Crystal record: Zn2InGa3O8 (R-3m)

Zn2InGa3O8 was derived from Zn2InAl3O8 (R-3m; itself made from ZnAl2O4 by substitution) by replacing Al by Ga.

Method
The geometry is from r2SCAN (VASP, 520 eV cutoff) under symmetry constraints. Single-point runs followed with the hybrid PBE0@PBE (GPAW). Values from PBEsol (Quantum ESPRESSO) follow a separate relaxation.

Computing times, on virtual CPUs of a shared server
Method | k-points | One run
r2SCAN (VASP) | 6×6×6 | not given
PBEsol (Quantum ESPRESSO) | 6×6×6 | not given
SCAN (GPAW) | 6×6×6 | 7.8 min on 6 CPUs
PBE0@PBE (GPAW) | 3×3×3 | 3.3 min on 4 CPUs
One run is the wall time to compute the 14-atom cell from scratch, at fixed geometry with those k-points, plus any analysis of its bands, orbitals and charges, which differs between methods.

Structure
The crystal is trigonal (R-3m). Its primitive cell in POSCAR format:
Zn2InGa3O8
1.0
2.9802 1.7206 4.995
-2.9802 1.7206 4.995
0 -3.4412 4.995
O Ga Zn In
8 3 2 1
Direct
0.2502 0.2502 0.7187
0.2813 0.7498 0.7498
0.7397 0.7397 0.7397
0.7498 0.2813 0.7498
0.2603 0.2603 0.2603
0.2502 0.7187 0.2502
0.7498 0.7498 0.2813
0.7187 0.2502 0.2502
0.5 0 0.5
0 0.5 0.5
0.5 0.5 0
0.1239 0.1239 0.1239
0.8761 0.8761 0.8761
0.5 0.5 0.5

Zn has 4 O at 1.98 to 2.04 Å; In has 6 O at 2.14 Å; Ga has 6 O at 2.00 to 2.04 Å.

Properties
Method | Band gap (eV) | Formation energy (eV/atom) | Volume per atom (Å³) | Harmonic-mean electron mass (m_e)
r2SCAN | 2.64 | −1.952 | 10.98 | 0.245
PBE0@PBE | 4.40 | n/a | n/a | n/a
PBEsol | 2.00 | −1.777 | 10.93 | 0.220

In r2SCAN the gap is nearly direct; the valence edge is mainly O p; the conduction edge is mainly O s, Ga s and Zn s.

Stability
At 0 K, the machine-learned potential MACE-MPA-0 finds no imaginary vibration at the zone centre.